Relaxed structures from a DFT study of B on Se's site in GeAsSe (Pnna)

They can include metastable forms and reference structures, such as a clean host or a free molecule. Learned potentials proposed many of the starting structures, and made any amorphous part.

A periodic cell (As16BGe16Se15, charge -1), relaxed in DD-RSH-CAM:
48
Lattice="10.1717 0 0 0 10.1885 0 0 0 11.9088" pbc="T T T"
As 3.261 5.752 1.316
Se 5.402 8.789 1.406
Se 2.179 1.532 1.515
Se 7.295 1.607 1.509
As 9.776 4.229 1.504
Se 0.413 8.343 1.492
As 8.037 5.976 1.629
As 4.837 3.943 1.652
Ge 1.376 5.303 2.838
Ge 4.054 7.518 2.864
Ge 1.251 10.097 2.922
Ge 6.197 0.15 3.047
Ge 8.788 2.591 3.064
Ge 3.575 2.528 3.23
Ge 6.408 5.016 3.192
B 0.869 7.253 3.323
Ge 9.023 7.523 3.287
As 2.293 8.427 4.329
As 9.758 0.837 4.484
As 7.935 9.341 4.513
Se 2.113 3.863 4.571
Se 5.456 6.659 4.587
As 4.611 0.917 4.66
Se 7.539 3.681 4.752
Se 4.664 3.496 7.289
Se 9.817 3.521 7.308
Se 2.896 6.697 7.309
Se 8.009 6.685 7.289
As 2.132 0.903 7.531
As 7.209 0.905 7.52
As 0.395 9.335 7.528
As 5.482 9.329 7.519
Ge 3.795 5.101 8.79
Ge 8.885 5.096 8.786
Ge 6.593 7.66 8.934
Ge 1.026 2.558 8.988
Ge 6.084 2.563 8.953
Ge 1.492 7.664 8.957
Ge 3.801 0.014 9.121
Ge 8.875 0.019 9.117
As 2.109 4.262 10.404
As 7.175 4.259 10.368
As 0.376 5.992 10.373
As 5.469 6.017 10.361
Se 4.67 1.619 10.614
Se 9.748 1.614 10.615
Se 2.903 8.615 10.611
Se 8.007 8.592 10.594

A periodic cell (As16BGe16Se15, charge -2, net moment 1 μB), relaxed in DD-RSH-CAM:
48
Lattice="10.1717 0 0 0 10.1885 0 0 0 11.9088" pbc="T T T"
Se 10.135 8.998 1.096
Se 5.363 8.771 1.393
Se 2.267 1.596 1.495
Se 7.219 1.67 1.521
As 3.153 5.741 1.47
As 9.872 4.209 1.615
As 8.139 5.953 1.565
As 4.852 4.032 1.687
Ge 1.166 10.134 2.762
Ge 3.997 7.549 2.894
Ge 9.265 7.678 2.914
Ge 6.255 0.096 3.039
Ge 8.745 2.594 3.078
Ge 1.357 5.264 3.119
Ge 3.673 2.494 3.228
Ge 6.467 5.129 3.177
B 0.796 7.072 3.829
As 2.187 8.49 4.277
As 9.744 0.837 4.445
As 8.024 9.24 4.395
As 4.676 0.866 4.646
Se 5.477 6.739 4.584
Se 2.202 3.677 4.672
Se 7.527 3.749 4.749
Se 4.652 3.504 7.245
Se 9.818 3.563 7.274
Se 2.85 6.693 7.264
Se 8.036 6.725 7.255
As 5.477 9.353 7.433
As 2.112 0.912 7.506
As 7.216 0.918 7.462
As 0.381 9.342 7.508
Ge 3.773 5.105 8.745
Ge 8.886 5.13 8.765
Ge 6.094 2.584 8.895
Ge 1.488 7.678 8.94
Ge 6.573 7.686 8.867
Ge 1.014 2.585 8.956
Ge 3.814 0.026 9.066
Ge 8.859 0.042 9.091
As 7.171 4.272 10.334
As 5.46 6.025 10.297
As 2.106 4.27 10.389
As 0.376 6.008 10.365
Se 4.692 1.628 10.559
Se 9.717 1.663 10.578
Se 2.942 8.621 10.563
Se 7.938 8.632 10.557

A periodic cell (As16BGe16Se15, charge -3), relaxed in DD-RSH-CAM:
48
Lattice="10.1717 0 0 0 10.1885 0 0 0 11.9088" pbc="T T T"
Se 2.369 1.468 1.368
Se 0.167 8.618 1.369
Se 5.596 8.682 1.395
Se 7.397 1.663 1.485
As 3.23 5.785 1.474
As 4.943 4.067 1.648
As 9.94 4.338 1.702
As 8.236 6.072 1.86
Ge 1.319 10.092 2.78
Ge 4.137 7.575 2.893
Ge 6.449 0.066 2.996
Ge 3.781 2.412 3.082
Ge 8.854 2.628 3.096
Ge 1.529 5.295 3.197
Ge 6.503 5.077 3.274
Ge 9.469 7.598 3.391
As 2.48 8.632 4.347
As 9.92 0.895 4.443
B 1.081 7.012 4.37
As 4.816 0.84 4.538
As 8.156 9.356 4.54
Se 2.275 3.491 4.562
Se 5.453 6.661 4.657
Se 7.518 3.614 4.792
Se 1.661 6.238 6.239
Se 8.014 6.608 7.274
Se 9.691 3.31 7.404
Se 4.557 3.488 7.352
As 5.582 9.345 7.424
As 0.347 9.377 7.431
As 2.114 0.91 7.465
As 7.251 0.963 7.536
Ge 1.427 7.359 8.39
Ge 3.55 5.319 8.595
Ge 8.817 4.997 8.803
Ge 6.576 7.628 8.884
Ge 3.821 10.133 8.948
Ge 1.064 2.502 9.036
Ge 5.998 2.562 8.962
Ge 8.906 10.184 9.108
Se 2.934 8.305 10.092
As 0.387 5.981 10.2
As 5.375 5.994 10.238
As 2.098 4.251 10.396
As 7.076 4.254 10.384
Se 7.984 8.564 10.543
Se 4.652 1.446 10.58
Se 9.868 1.464 10.678
